Relaxed structures: Hf3ZrN4

One point defect at a time was put into Hf3ZrN4: Zr vacancy; Hf vacancy (site 2 of 2). The perfect cell has 32 atoms. Its lattice was held, and the atoms relaxed.

A neutral Zr vacancy in Hf3ZrN4 (P-6m2), 32-atom cell, relaxed in r2SCAN (VASP):
{"group": "P-6m2", "cell": {"a": 6.294, "c": 10.864}, "sites": [["Hf", "1e", "2/3", "1/3", 0], ["Hf", "2h", "1/3", "2/3", 0.2437], ["Hf", "3j", 0.1658, 0.3317, 0], ["Hf", "6n", 0.3398, 0.1699, 0.253], ["N", "2g", 0, 0, 0.1251], ["N", "2g", 0, 0, 0.3737], ["N", "6n", 0.0141, 0.507, 0.3675], ["N", "6n", 0.5007, 0.0015, 0.1233], ["Zr", "3k", 0.1728, 0.3457, 0.5]]}

A neutral Zr vacancy in Hf3ZrN4 (P-6m2), 32-atom cell, relaxed in PBEsol (Quantum ESPRESSO):
{"group": "P-6m2", "cell": {"a": 6.267, "c": 10.804}, "sites": [["Hf", "1e", "2/3", "1/3", 0], ["Hf", "2h", "1/3", "2/3", 0.2444], ["Hf", "3j", 0.1659, 0.3317, 0], ["Hf", "6n", 0.3384, 0.1692, 0.2536], ["N", "2g", 0, 0, 0.1253], ["N", "2g", 0, 0, 0.3745], ["N", "6n", 0.0133, 0.5066, 0.3687], ["N", "6n", 0.501, 0.002, 0.1235], ["Zr", "3k", 0.172, 0.3441, 0.5]]}

A neutral Hf vacancy (site 2 of 2) in Hf3ZrN4 (P-6m2), 32-atom cell, relaxed in r2SCAN (VASP):
{"group": "P-6m2", "cell": {"a": 6.294, "c": 10.864}, "sites": [["Hf", "2h", "1/3", "2/3", 0.2546], ["Hf", "3j", 0.1731, 0.3462, 0], ["Hf", "6n", 0.3404, 0.1702, 0.2449], ["N", "2g", 0, 0, 0.1222], ["N", "2g", 0, 0, 0.3705], ["N", "6n", 0.0165, 0.5083, 0.1289], ["N", "6n", 0.5007, 0.0013, 0.373], ["Zr", "1f", "2/3", "1/3", 0.5], ["Zr", "3k", 0.1656, 0.3313, 0.5]]}

A neutral Hf vacancy (site 2 of 2) in Hf3ZrN4 (P-6m2), 32-atom cell, relaxed in PBEsol (Quantum ESPRESSO):
{"group": "P-6m2", "cell": {"a": 6.267, "c": 10.804}, "sites": [["Hf", "2h", "1/3", "2/3", 0.2546], ["Hf", "3j", 0.1722, 0.3444, 0], ["Hf", "6n", 0.3388, 0.1694, 0.2451], ["N", "2g", 0, 0, 0.1225], ["N", "2g", 0, 0, 0.3716], ["N", "6n", 0.0151, 0.5075, 0.1287], ["N", "6n", 0.501, 0.0019, 0.3738], ["Zr", "1f", "2/3", "1/3", 0.5], ["Zr", "3k", 0.1657, 0.3314, 0.5]]}
